Relaxed structures: MgAg2SnSe4

In MgAg2SnSe4, every Ag atom was replaced by Li, Na or Au. Each began in the structure of MgAg2SnSe4, and the atoms and the lattice relaxed within its symmetry.

MgAg2SnSe4 (I-4), relaxed in r2SCAN (our DFT code):
{"group": "I-4", "cell": {"a": 6.106, "c": 11.762}, "sites": [["Ag", "2a", 0, 0, 0], ["Ag", "2d", 0, 0.5, 0.75], ["Mg", "2b", 0, 0, 0.5], ["Se", "8g", 0.2367, 0.2532, 0.3753], ["Sn", "2c", 0, 0.5, 0.25]]}

MgAg2SnSe4 (I-4), relaxed in PBEsol+SOC (our DFT code):
{"group": "I-4", "cell": {"a": 6.013, "c": 11.809}, "sites": [["Ag", "2a", 0, 0, 0], ["Ag", "2d", 0, 0.5, 0.75], ["Mg", "2b", 0, 0, 0.5], ["Se", "8g", 0.2448, 0.2522, 0.3754], ["Sn", "2c", 0, 0.5, 0.25]]}

MgAg2SnSe4 (I-4), relaxed in r2SCAN+SOC (our DFT code):
{"group": "I-4", "cell": {"a": 6.105, "c": 11.766}, "sites": [["Ag", "2a", 0, 0, 0], ["Ag", "2d", 0, 0.5, 0.75], ["Mg", "2b", 0, 0, 0.5], ["Se", "8g", 0.2368, 0.2531, 0.3753], ["Sn", "2c", 0, 0.5, 0.25]]}

MgAg2SnSe4 (I-4), relaxed in HSE06 (our DFT code):
{"group": "I-4", "cell": {"a": 6.123, "c": 11.792}, "sites": [["Ag", "2a", 0, 0, 0], ["Ag", "2d", 0, 0.5, 0.75], ["Mg", "2b", 0, 0, 0.5], ["Se", "8g", 0.2342, 0.2543, 0.3748], ["Sn", "2c", 0, 0.5, 0.25]]}

MgLi2SnSe4 (I-4), relaxed in PBEsol (GPAW):
{"group": "I-4", "cell": {"a": 5.969, "c": 11.476}, "sites": [["Li", "2a", 0, 0, 0], ["Li", "2d", 0, 0.5, 0.75], ["Mg", "2b", 0, 0, 0.5], ["Se", "8g", 0.244, 0.7503, 0.1237], ["Sn", "2c", 0, 0.5, 0.25]]}

MgLi2SnSe4 (I-4), relaxed in PBEsol+SOC (our DFT code):
{"group": "I-4", "cell": {"a": 5.948, "c": 11.488}, "sites": [["Li", "2a", 0, 0, 0], ["Li", "2d", 0, 0.5, 0.75], ["Mg", "2b", 0, 0, 0.5], ["Se", "8g", 0.2442, 0.7522, 0.1236], ["Sn", "2c", 0, 0.5, 0.25]]}

MgLi2SnSe4 (I-4), relaxed in r2SCAN+SOC (our DFT code):
{"group": "I-4", "cell": {"a": 5.982, "c": 11.554}, "sites": [["Li", "2a", 0, 0, 0], ["Li", "2d", 0, 0.5, 0.75], ["Mg", "2b", 0, 0, 0.5], ["Se", "8g", 0.2442, 0.7486, 0.124], ["Sn", "2c", 0, 0.5, 0.25]]}

MgNa2SnSe4 (I-4), relaxed in PBEsol+SOC (our DFT code):
{"group": "I-4", "cell": {"a": 6.895, "c": 9.646}, "sites": [["Mg", "2b", 0, 0, 0.5], ["Na", "2a", 0, 0, 0], ["Na", "2d", 0, 0.5, 0.75], ["Se", "8g", 0.207, 0.2616, 0.385], ["Sn", "2c", 0, 0.5, 0.25]]}

MgNa2SnSe4 (I-4), relaxed in r2SCAN+SOC (our DFT code):
{"group": "I-4", "cell": {"a": 6.8, "c": 10.188}, "sites": [["Mg", "2b", 0, 0, 0.5], ["Na", "2a", 0, 0, 0], ["Na", "2d", 0, 0.5, 0.75], ["Se", "8g", 0.207, 0.2597, 0.381], ["Sn", "2c", 0, 0.5, 0.25]]}

MgNa2SnSe4 (I-4), relaxed in HSE06 (our DFT code):
{"group": "I-4", "cell": {"a": 6.72, "c": 10.615}, "sites": [["Mg", "2b", 0, 0, 0.5], ["Na", "2a", 0, 0, 0], ["Na", "2d", 0, 0.5, 0.75], ["Se", "8g", 0.2061, 0.2594, 0.3789], ["Sn", "2c", 0, 0.5, 0.25]]}

MgAu2SnSe4 (I-4), unstable to distortion according to a learned potential, relaxed in PBEsol (GPAW):
{"group": "I-4", "cell": {"a": 5.962, "c": 11.978}, "sites": [["Au", "2a", 0, 0, 0], ["Au", "2d", 0, 0.5, 0.75], ["Mg", "2b", 0, 0, 0.5], ["Se", "8g", 0.2492, 0.7505, 0.1247], ["Sn", "2c", 0, 0.5, 0.25]]}

MgAu2SnSe4 (I-4), unstable to distortion according to a learned potential, relaxed in PBEsol+SOC (our DFT code):
{"group": "I-4", "cell": {"a": 5.934, "c": 11.997}, "sites": [["Au", "2a", 0, 0, 0], ["Au", "2d", 0, 0.5, 0.75], ["Mg", "2b", 0, 0, 0.5], ["Se", "8g", 0.2459, 0.2498, 0.8755], ["Sn", "2c", 0, 0.5, 0.25]]}

MgAu2SnSe4 (I-4), unstable to distortion according to a learned potential, relaxed in r2SCAN+SOC (our DFT code):
{"group": "I-4", "cell": {"a": 5.989, "c": 11.976}, "sites": [["Au", "2a", 0, 0, 0], ["Au", "2d", 0, 0.5, 0.75], ["Mg", "2b", 0, 0, 0.5], ["Se", "8g", 0.2478, 0.251, 0.3753], ["Sn", "2c", 0, 0.5, 0.25]]}

MgAu2SnSe4 (I-4), unstable to distortion according to a learned potential, relaxed in HSE06 (our DFT code):
{"group": "I-4", "cell": {"a": 6.002, "c": 11.978}, "sites": [["Au", "2a", 0, 0, 0], ["Au", "2d", 0, 0.5, 0.75], ["Mg", "2b", 0, 0, 0.5], ["Se", "8g", 0.2429, 0.2529, 0.3745], ["Sn", "2c", 0, 0.5, 0.25]]}

MgNa2SnSe4 (I-4), held on the lattice of MgAg2SnSe4, relaxed in r2SCAN (our DFT code):
{"group": "I-4", "cell": {"a": 6.106, "c": 11.762}, "sites": [["Mg", "2b", 0, 0, 0.5], ["Na", "2a", 0, 0, 0], ["Na", "2d", 0, 0.5, 0.75], ["Se", "8g", 0.2202, 0.2531, 0.3757], ["Sn", "2c", 0, 0.5, 0.25]]}

MgNa2SnSe4 (I-4), held on the lattice of MgAg2SnSe4, relaxed in PBEsol (GPAW):
{"group": "I-4", "cell": {"a": 6.015, "c": 11.804}, "sites": [["Mg", "2b", 0, 0, 0.5], ["Na", "2a", 0, 0, 0], ["Na", "2d", 0, 0.5, 0.75], ["Se", "8g", 0.2228, 0.2523, 0.3759], ["Sn", "2c", 0, 0.5, 0.25]]}

MgNa2SnSe4 (I-4), held on the lattice of MgAg2SnSe4, relaxed in PBEsol+SOC (our DFT code):
{"group": "I-4", "cell": {"a": 6.013, "c": 11.809}, "sites": [["Mg", "2b", 0, 0, 0.5], ["Na", "2a", 0, 0, 0], ["Na", "2d", 0, 0.5, 0.75], ["Se", "8g", 0.2231, 0.2522, 0.3759], ["Sn", "2c", 0, 0.5, 0.25]]}

MgNa2SnSe4 (I-4), held on the lattice of MgAg2SnSe4, relaxed in r2SCAN+SOC (our DFT code):
{"group": "I-4", "cell": {"a": 6.105, "c": 11.766}, "sites": [["Mg", "2b", 0, 0, 0.5], ["Na", "2a", 0, 0, 0], ["Na", "2d", 0, 0.5, 0.75], ["Se", "8g", 0.2203, 0.2531, 0.3758], ["Sn", "2c", 0, 0.5, 0.25]]}

MgNa2SnSe4 (I-4), held on the lattice of MgAg2SnSe4, relaxed in HSE06 (our DFT code):
{"group": "I-4", "cell": {"a": 6.124, "c": 11.792}, "sites": [["Mg", "2b", 0, 0, 0.5], ["Na", "2a", 0, 0, 0], ["Na", "2d", 0, 0.5, 0.75], ["Se", "8g", 0.2185, 0.2537, 0.3754], ["Sn", "2c", 0, 0.5, 0.25]]}
